Relaxed structures: V2AlGaO6

In V2AlGaO6, every V atom was replaced by Sc or Cr. Each began in the structure of V2AlGaO6, and the atoms and the lattice relaxed within its symmetry.

Sc2AlGaO6 (R3), held on the lattice of V2AlGaO6, relaxed in PBEsol (VASP):
{"group": "R3", "cell": {"a": 4.909, "c": 13.69}, "sites": [["Al", "3a", 0, 0, 0.6535], ["Ga", "3a", 0, 0, 0.35], ["O", "9b", 0.009, 0.634, 0.9191], ["O", "9b", 0.0428, 0.3646, 0.4115], ["Sc", "3a", 0, 0, 0.1421], ["Sc", "3a", 0, 0, 0.8625]]}
